Computed properties of La2Se2HI (Pmm2)

This crystal was derived from Y2Se2HI (Pmm2; itself made from YSeH by substitution) by replacing Y by La.

We optimised the atoms and lattice with plane-wave PBE+D3(BJ) in VASP, keeping the symmetry. We then ran the hybrid HSE06@PBE (GPAW) and LDA (GPAW) on the result. For comparison we relaxed it with the machine-learned potential MACE-MPA-0+D3(BJ).

Computing times, on virtual CPUs of a shared server
Method | k-points | One run
PBE+D3(BJ) (VASP) | 10×10×4 | not given
LDA (GPAW) | 10×10×4 | 12 min on 4 CPUs
HSE06@PBE (GPAW) | 6×6×2 | 5.9 min on 4 CPUs
MACE-MPA-0+D3(BJ) | n/a | under 1 s on 1 CPU
One run is the wall time to compute the 6-atom cell from scratch, at fixed geometry with those k-points, plus any analysis of its bands, orbitals and charges, which differs between methods.

Spin-orbit coupling is left out of the properties listed below, though the crystal holds I. The formation energy's elemental references include the I2 molecule.

Band gap (eV): PBE+D3(BJ) gives 0.20, HSE06@PBE gives 0.94, LDA gives 0.09
Formation energy (eV/atom): PBE+D3(BJ) gives −1.660, MACE-MPA-0+D3(BJ) gives −1.684
Volume per atom (Å³): PBE+D3(BJ) gives 26.55, MACE-MPA-0+D3(BJ) gives 27.55
Bulk modulus (GPa): MACE-MPA-0+D3(BJ) gives 46

At 0 K, MACE-MPA-0+D3(BJ) finds a vibration that is very soft or unstable.

The crystal is orthorhombic, Pmm2 (No. 25), with a = 4.017 Å, b = 4.109 Å, c = 9.649 Å. Its sites are H 1a (0, 0, 0.671); Se 1d (1/2, 1/2, 0.795), 1b (0, 1/2, 0.439); La 1a (0, 0, 0.905), 1c (1/2, 0, 0.533); I 1c (1/2, 0, 0.156).